Relaxed structures: SnGeSeTe

Sheets with different numbers of (001) layers were taken from layered SnGeSeTe, stacked as in the bulk. Indices refer to the conventional cell of the ordered crystal (Pm). Each sheet stands free in vacuum, and its atoms and in-plane lattice relaxed.

SnGeSeTe (Pm), relaxed in r2SCAN+rVV10 (VASP):
{"group": "Pm", "cell": {"a": 4.724, "b": 4.103, "c": 11.535, "beta": 90.54}, "sites": [["Ge", "1a", 0.6026, 0, 0.6189], ["Ge", "1a", 0.8737, 0, 0.1279], ["Se", "1a", 0.0018, 0, 0.3406], ["Se", "1b", 0.5301, 0.5, 0.1451], ["Sn", "1b", 0.0918, 0.5, 0.8979], ["Sn", "1b", 0.3887, 0.5, 0.3782], ["Te", "1a", 0.5196, 0, 0.8534], ["Te", "1b", 0.9917, 0.5, 0.6379]]}

SnGeSeTe (Pm), relaxed in LDA (GPAW):
{"group": "Pm", "cell": {"a": 4.413, "b": 4.066, "c": 11.298, "beta": 90.52}, "sites": [["Ge", "1a", 0.5966, 0, 0.611], ["Ge", "1a", 0.8801, 0, 0.1253], ["Se", "1a", 0.9834, 0, 0.3436], ["Se", "1b", 0.5125, 0.5, 0.14], ["Sn", "1b", 0.0846, 0.5, 0.9105], ["Sn", "1b", 0.4001, 0.5, 0.3838], ["Te", "1a", 0.5322, 0, 0.8504], ["Te", "1b", 0.0107, 0.5, 0.6354]]}

A sheet of SnGeSeTe (Pm), 1 layer, relaxed in r2SCAN+rVV10 (VASP):
8
Lattice="4.1153 0 0 0 4.7257 0 0 0 21.9604" pbc="T T F"
Ge 0 4.174 6.556
Se 2.058 2.515 6.693
Se 0 0.006 9.011
Sn 2.058 1.855 9.328
Ge 0 2.727 12.249
Te 2.058 4.586 12.379
Te 0 2.308 14.963
Sn 2.058 0.241 15.275

A sheet of SnGeSeTe (Pm), 1 layer, relaxed in rev-vdW-DF2 (Quantum ESPRESSO):
8
Lattice="4.2148 0 0 0 4.5805 0 0 0 21.9604" pbc="T T F"
Ge 0 4.088 6.538
Se 2.107 2.407 6.584
Se 0 4.554 9.035
Sn 2.107 1.871 9.262
Te 2.107 4.486 12.312
Ge 0 2.594 12.37
Te 0 2.266 15.119
Sn 2.107 0.161 15.234

A sheet of SnGeSeTe (Pm), 1 layer, relaxed in LDA (GPAW):
8
Lattice="4.1108 0 0 0 4.3799 0 0 0 21.9604" pbc="T T F"
Se 2.055 2.252 6.743
Ge 0 3.925 6.725
Se 0 4.327 9.194
Sn 2.055 1.827 9.405
Ge 0 2.526 11.997
Te 2.055 4.345 12.401
Te 0 2.142 14.695
Sn 2.055 0.101 15.295
